Relaxed structures: PdSb2

Films of PdSb2 with (001) faces were cut to different thicknesses. Each has the bulk's composition, and bare surfaces. The in-plane lattice was held at the bulk's, and all atoms relaxed.

The (001) surface of PdSb2 (Pa-3), 6.5 Å film, relaxed in PBEsol (VASP):
12
Lattice="6.4614 0 0 0 6.4614 0 0 0 17.8815" pbc="T T F"
Sb 5.534 2.295 6.754
Sb 4.158 5.526 6.754
Pd 6.406 0.039 7.583
Pd 3.286 3.269 7.583
Sb 2.366 0.897 7.942
Sb 0.864 4.127 7.942
Sb 5.597 0.897 9.939
Sb 4.095 4.127 9.939
Pd 3.175 0.039 10.299
Pd 0.055 3.269 10.299
Sb 2.303 2.295 11.127
Sb 0.928 5.526 11.127

The (001) surface of PdSb2 (Pa-3), 12.9 Å film, relaxed in PBEsol (VASP):
24
Lattice="6.4614 0 0 0 6.4614 0 0 0 24.3429" pbc="T T F"
Sb 5.48 2.026 6.723
Sb 4.212 5.257 6.723
Pd 3.242 3.021 7.626
Pd 6.45 6.252 7.626
Sb 2.422 0.601 8.072
Sb 0.809 3.832 8.072
Sb 5.579 1.137 9.766
Sb 4.114 4.368 9.766
Pd 3.202 0.239 10.592
Pd 0.029 3.469 10.592
Sb 2.432 2.668 11.336
Sb 0.798 5.899 11.336
Sb 5.663 2.668 13.007
Sb 4.029 5.899 13.007
Pd 6.433 0.239 13.751
Pd 3.259 3.469 13.751
Sb 2.348 1.137 14.577
Sb 0.883 4.368 14.577
Sb 5.653 0.601 16.271
Sb 4.04 3.832 16.271
Pd 0.012 3.021 16.717
Pd 3.219 6.252 16.717
Sb 2.249 2.026 17.62
Sb 0.981 5.257 17.62
